Relaxed structures: CO2

Biaxial strain was applied to CO2 in the (001) plane. Positive strain is tensile. The atoms and the rest of the lattice relaxed, so that the only stress is the imposed one.

CO2 (P41212), -1.2% biaxial strain in the (001) plane, relaxed in PBEsol (VASP):
{"group": "P4_12_12", "cell": {"a": 3.98, "c": 5.636}, "sites": [["C", "4a", 0.1846, 0.8154, 0.25], ["O", "8b", 0.1623, 0.2276, 0.7901]]}

CO2 (P41212), -1.2% biaxial strain in the (001) plane, relaxed in r2SCAN (VASP):
{"group": "P4_12_12", "cell": {"a": 3.976, "c": 5.614}, "sites": [["C", "4a", 0.1842, 0.8158, 0.25], ["O", "8b", 0.1626, 0.2276, 0.7897]]}

CO2 (P41212), -2.4% biaxial strain in the (001) plane, relaxed in PBEsol (VASP):
{"group": "P4_12_12", "cell": {"a": 3.932, "c": 5.677}, "sites": [["C", "4a", 0.1826, 0.8174, 0.25], ["O", "8b", 0.1663, 0.2277, 0.7902]]}

CO2 (P41212), -2.4% biaxial strain in the (001) plane, relaxed in r2SCAN (VASP):
{"group": "P4_12_12", "cell": {"a": 3.928, "c": 5.657}, "sites": [["C", "4a", 0.1822, 0.8178, 0.25], ["O", "8b", 0.1664, 0.2278, 0.7898]]}

CO2 (P41212), -3.6% biaxial strain in the (001) plane, relaxed in PBEsol (VASP):
{"group": "P4_12_12", "cell": {"a": 3.884, "c": 5.721}, "sites": [["C", "4a", 0.1806, 0.8194, 0.25], ["O", "8b", 0.1703, 0.2281, 0.7903]]}

CO2 (P41212), -3.6% biaxial strain in the (001) plane, relaxed in r2SCAN (VASP):
{"group": "P4_12_12", "cell": {"a": 3.88, "c": 5.702}, "sites": [["C", "4a", 0.1803, 0.8197, 0.25], ["O", "8b", 0.1703, 0.2282, 0.79]]}

CO2 (P41212), -3.6% biaxial strain in the (001) plane, other dimensions held, relaxed in PBEsol (VASP):
{"group": "P4_12_12", "cell": {"a": 3.884, "c": 5.596}, "sites": [["C", "4a", 0.1787, 0.8213, 0.25], ["O", "8b", 0.1727, 0.2265, 0.7872]]}

CO2 (P41212), -3.6% biaxial strain in the (001) plane, other dimensions held, relaxed in r2SCAN (VASP):
{"group": "P4_12_12", "cell": {"a": 3.88, "c": 5.572}, "sites": [["C", "4a", 0.1784, 0.8216, 0.25], ["O", "8b", 0.1726, 0.2266, 0.7868]]}
